Relaxed structures: Ag4SiGeS6

In Ag4SiGeS6, every S atom was replaced by O, Se or Te. Each began in the structure of Ag4SiGeS6, and the atoms and the lattice relaxed within its symmetry.

Ag4SiGeO6 (Cm), relaxed in PBEsol:
{"group": "Cm", "cell": {"a": 6.464, "b": 9.56, "c": 5.859, "beta": 116.73}, "sites": [["Ag", "4b", 0.0051, 0.3526, 0.9997], ["Ag", "4b", 0.4978, 0.1452, 0.4851], ["Ge", "2a", 0.0359, 0, 0.5234], ["O", "2a", 0.357, 0.5, 0.6956], ["O", "2a", 0.3581, 0.5, 0.1727], ["O", "4b", 0.1797, 0.1421, 0.0923], ["O", "4b", 0.1941, 0.1544, 0.6011], ["Si", "2a", 0.0284, 0, 0.0183]]}

Ag4SiGeSe6 (Cm), held on the lattice of Ag4SiGeS6, relaxed in r2SCAN:
{"group": "Cm", "cell": {"a": 7.107, "b": 11.616, "c": 7.11, "beta": 117.51}, "sites": [["Ag", "4b", 0.0669, 0.3735, 0.0395], ["Ag", "4b", 0.4397, 0.3333, 0.458], ["Ge", "2a", 0.4604, 0, 0.5317], ["Se", "2a", 0.338, 0.5, 0.6315], ["Se", "2a", 0.3569, 0, 0.1558], ["Se", "4b", 0.3561, 0.1633, 0.6341], ["Se", "4b", 0.4311, 0.3295, 0.0925], ["Si", "2a", 0.4909, 0.5, 0.9991]]}

Ag4SiGeSe6 (Cm), held on the lattice of Ag4SiGeS6, relaxed in PBEsol:
{"group": "Cm", "cell": {"a": 6.97, "b": 11.509, "c": 6.973, "beta": 115.55}, "sites": [["Ag", "4b", 0.0843, 0.3744, 0.0288], ["Ag", "4b", 0.4228, 0.33, 0.4562], ["Ge", "2a", 0.4473, 0, 0.5273], ["Se", "2a", 0.3267, 0.5, 0.6269], ["Se", "2a", 0.3651, 0, 0.1492], ["Se", "4b", 0.3376, 0.1638, 0.6407], ["Se", "4b", 0.4548, 0.3256, 0.1072], ["Si", "2a", 0.4955, 0.5, 0.997]]}
